Cubic Sr3CaO4 from first principles

Sr3CaO4 was modelled from BaO (F-43m) by replacing Ba by Ca, then replacing 75% of the Ca by Sr in an ordered pattern.

r2SCAN: meta-GGA DFT (our DFT code), gave the structure
HSE06: hybrid DFT (our DFT code), at the r2SCAN geometry
PBEsol: plane-wave DFT (our DFT code), relaxed for itself
MACE-MPA-0: machine-learned potential, relaxed for itself

Computing times, on virtual CPUs of a shared AMD EPYC server
Method | k-points | One run
r2SCAN (our DFT code) | 5×5×5 | 20 s on 1 CPU
PBEsol (our DFT code) | 5×5×5 | 16 s on 1 CPU
r2SCAN+D4 (our DFT code) | 5×5×5 | 37 s on 1 CPU
HSE06 (our DFT code) | 3×3×3 | 24 s on 1 CPU
HSE06+BSE (VASP) | 5×5×5 | not given
MACE-MPA-0 | n/a | under 1 s on 1 CPU
One run is the wall time to compute the 8-atom cell from scratch, at fixed geometry with those k-points, plus any analysis of its bands, orbitals and charges, which differs between methods. The time of a method with +BSE in its name includes its semilocal bands and screening, but not the run whose gap it borrows.

{"space_group": "P-43m (No. 215)", "abc_angstrom": [5.489, 5.489, 5.489], "angles": [90, 90, 90], "sites": [["O", "4e", 0.2596, 0.2596, 0.7404], ["Sr", "3d", 0, 0, 0.5], ["Ca", "1b", 0.5, 0.5, 0.5]]}

Sr has 4 O at 2.41 Å; Ca has 4 O at 2.29 Å.

Property | Method and value
Band gap (eV) | r2SCAN gives 2.91, HSE06 gives 3.86, PBEsol gives 2.46
Formation energy (eV/atom) | r2SCAN gives −2.810, PBEsol gives −2.667, MACE-MPA-0 gives −2.762
Volume per atom (Å³) | r2SCAN gives 20.68, PBEsol gives 20.20, MACE-MPA-0 gives 21.57
Mean static permittivity | r2SCAN gives 6.8, PBEsol gives 7.2
Bulk modulus (GPa) | PBEsol gives 69, MACE-MPA-0 gives 62
Harmonic-mean electron mass (m_e) | r2SCAN gives 0.417, PBEsol gives 0.401
Harmonic-mean hole mass (m_e) | r2SCAN gives 2.48, PBEsol gives 2.34
Long-wavelength refractive index | r2SCAN gives 1.77, PBEsol gives 1.85

In r2SCAN the gap is direct in this ordered cell; the valence edge is mainly O p. Excitons were added by the Bethe-Salpeter equation (HSE06+BSE, in VASP), on r2SCAN bands moved rigidly to the gap of HSE06. The equation's k-mesh and limited bands can put its refractive index 5% off, or 10% near the absorption edge. HSE06's gap is often 1 to 3 eV too narrow in a wide-gap crystal, and about 1 eV in a thin film, which puts the excitons too low by as much, and an index up to 15% too high. In HSE06+BSE, the mean refractive index at 589 nm is 1.93.

At 0 K, r2SCAN finds no imaginary vibration at the zone centre. Its r2SCAN energy of mixing from CaO and SrO in the F-43m structure is +10 meV/atom.